Relaxed structures: BaSrHfZrO6

In BaSrHfZrO6, one Zr atom in 4 was replaced by Nb or Sb. All runs used one cell of 40 atoms, in which the atoms and the lattice relaxed.

BaSrHfZrO6 (I-4), relaxed in rSCAN (VASP):
{"group": "I-4", "cell": {"a": 5.825, "c": 8.35}, "sites": [["Ba", "2a", 0, 0, 0], ["Hf", "2c", 0, 0.5, 0.25], ["O", "4f", 0, 0.5, 0.0014], ["O", "8g", 0.2089, 0.2119, 0.2596], ["Sr", "2b", 0, 0, 0.5], ["Zr", "2d", 0, 0.5, 0.75]]}

Nb substituting for Zr in BaSrHfZrO6 (I-4), 1 in 4, spin-polarized, relaxed in PBE (VASP):
{"group": "I-4", "cell": {"a": 8.283, "c": 16.773}, "sites": [["Ba", "8g", 0.2493, 0.7497, 0.3747], ["Hf", "4e", 0, 0, 0.25], ["Hf", "4f", 0, 0.5, 0.0006], ["Nb", "2c", 0, 0.5, 0.25], ["O", "4e", 0, 0, 0.1259], ["O", "4e", 0, 0, 0.3745], ["O", "4f", 0, 0.5, 0.127], ["O", "4f", 0, 0.5, 0.6238], ["O", "8g", 0.0295, 0.746, 0.2475], ["O", "8g", 0.0332, 0.7516, 0.7459], ["O", "8g", 0.0416, 0.2514, 0.9964], ["O", "8g", 0.0418, 0.2514, 0.4945], ["Sr", "8g", 0.2482, 0.2503, 0.3744], ["Zr", "2a", 0, 0, 0], ["Zr", "2b", 0, 0, 0.5], ["Zr", "2d", 0, 0.5, 0.75]]}

Sb substituting for Zr in BaSrHfZrO6 (I-4), 1 in 4, spin-polarized, relaxed in PBE (VASP):
{"group": "I-4", "cell": {"a": 8.311, "c": 16.861}, "sites": [["Ba", "8g", 0.2493, 0.2498, 0.1248], ["Hf", "4e", 0, 0, 0.2499], ["Hf", "4f", 0, 0.5, 0.501], ["O", "4e", 0, 0, 0.1255], ["O", "4e", 0, 0, 0.3744], ["O", "4f", 0, 0.5, 0.1225], ["O", "4f", 0, 0.5, 0.6247], ["O", "8g", 0.0398, 0.2512, 0.4966], ["O", "8g", 0.0401, 0.2511, 0.9947], ["O", "8g", 0.0426, 0.7511, 0.7453], ["O", "8g", 0.0453, 0.7542, 0.245], ["Sb", "2c", 0, 0.5, 0.25], ["Sr", "8g", 0.2486, 0.7503, 0.6243], ["Zr", "2a", 0, 0, 0], ["Zr", "2b", 0, 0, 0.5], ["Zr", "2d", 0, 0.5, 0.75]]}

Sb substituting for Zr in BaSrHfZrO6 (I-4), 1 in 4, spin-polarized, relaxed in rSCAN (VASP) (doubtful):
{"group": "I-4", "cell": {"a": 8.244, "c": 16.726}, "sites": [["Ba", "8g", 0.2491, 0.25, 0.125], ["Hf", "4e", 0, 0, 0.2499], ["Hf", "4f", 0, 0.5, 0.5009], ["O", "4e", 0, 0, 0.1257], ["O", "4e", 0, 0, 0.3743], ["O", "4f", 0, 0.5, 0.1229], ["O", "4f", 0, 0.5, 0.6245], ["O", "8g", 0.0389, 0.2514, 0.4961], ["O", "8g", 0.0391, 0.2514, 0.9948], ["O", "8g", 0.0411, 0.7514, 0.745], ["O", "8g", 0.0435, 0.7536, 0.2446], ["Sb", "2c", 0, 0.5, 0.25], ["Sr", "8g", 0.2492, 0.7504, 0.6244], ["Zr", "2a", 0, 0, 0], ["Zr", "2b", 0, 0, 0.5], ["Zr", "2d", 0, 0.5, 0.75]]}
